Relaxed structures: Co3CuIn4

In Co3CuIn4, every In atom was replaced by Al, Ag or Sn. Each began in the structure of Co3CuIn4, and the atoms and the lattice relaxed within its symmetry.

Co3CuIn4 (P3m1), spin-polarized, unstable to distortion according to a learned potential, relaxed in rVV10:
{"group": "P3m1", "cell": {"a": 3.199, "c": 17.068}, "sites": [["Co", "1a", 0, 0, 0.7507], ["Co", "1c", "2/3", "1/3", 0.41], ["Co", "1c", "2/3", "1/3", 0.8302], ["Cu", "1a", 0, 0, 0.5069], ["In", "1a", 0, 0, 0.2948], ["In", "1a", 0, 0, 0.9548], ["In", "1b", "1/3", "2/3", 0.1249], ["In", "1b", "1/3", "2/3", 0.6276]]}

Co3CuAl4 (P3m1), spin-polarized, relaxed in rVV10:
{"group": "P3m1", "cell": {"a": 2.717, "c": 16.53}, "sites": [["Al", "1a", 0, 0, 0.2692], ["Al", "1a", 0, 0, 0.9797], ["Al", "1b", "1/3", "2/3", 0.1244], ["Al", "1b", "1/3", "2/3", 0.6294], ["Co", "1a", 0, 0, 0.7475], ["Co", "1c", "2/3", "1/3", 0.3826], ["Co", "1c", "2/3", "1/3", 0.8621], ["Cu", "1a", 0, 0, 0.5051]]}

Co3CuAg4 (P3m1), spin-polarized, relaxed in rVV10:
{"group": "P3m1", "cell": {"a": 2.757, "c": 18.075}, "sites": [["Ag", "1a", 0, 0, 0.2654], ["Ag", "1a", 0, 0, 0.9823], ["Ag", "1b", "1/3", "2/3", 0.124], ["Ag", "1b", "1/3", "2/3", 0.6267], ["Co", "1a", 0, 0, 0.7548], ["Co", "1c", "2/3", "1/3", 0.3915], ["Co", "1c", "2/3", "1/3", 0.8551], ["Cu", "1a", 0, 0, 0.5002]]}

Co3CuSn4 (P3m1), spin-polarized, unstable to distortion according to a learned potential, relaxed in rVV10 (doubtful: it relaxed to a cell whose proportions differ from the given one's by over 8%):
{"group": "P3m1", "cell": {"a": 3.855, "c": 12.62}, "sites": [["Co", "1a", 0, 0, 0.7371], ["Co", "1c", "2/3", "1/3", 0.436], ["Co", "1c", "2/3", "1/3", 0.7946], ["Cu", "1a", 0, 0, 0.5241], ["Sn", "1a", 0, 0, 0.314], ["Sn", "1a", 0, 0, 0.9397], ["Sn", "1b", "1/3", "2/3", 0.1213], ["Sn", "1b", "1/3", "2/3", 0.6332]]}

Co3CuAl4 (P3m1), held on the lattice of Co3CuIn4, spin-polarized, relaxed in r2SCAN+rVV10 (doubtful: a control may not isolate what it is meant to, or may not be quite as described):
{"group": "P3m1", "cell": {"a": 3.049, "c": 17.433}, "sites": [["Al", "1a", 0, 0, 0.3115], ["Al", "1a", 0, 0, 0.9198], ["Al", "1b", "1/3", "2/3", 0.1765], ["Al", "1b", "1/3", "2/3", 0.6197], ["Co", "1a", 0, 0, 0.7266], ["Co", "1c", "2/3", "1/3", 0.4114], ["Co", "1c", "2/3", "1/3", 0.8199], ["Cu", "1a", 0, 0, 0.5145]]}

Co3CuAl4 (P3m1), held on the lattice of Co3CuIn4, spin-polarized, relaxed in rVV10 (doubtful: a control may not isolate what it is meant to, or may not be quite as described):
{"group": "P3m1", "cell": {"a": 3.198, "c": 17.071}, "sites": [["Al", "1a", 0, 0, 0.3227], ["Al", "1a", 0, 0, 0.9042], ["Al", "1b", "1/3", "2/3", 0.1868], ["Al", "1b", "1/3", "2/3", 0.619], ["Co", "1a", 0, 0, 0.7184], ["Co", "1c", "2/3", "1/3", 0.4178], ["Co", "1c", "2/3", "1/3", 0.8133], ["Cu", "1a", 0, 0, 0.5178]]}
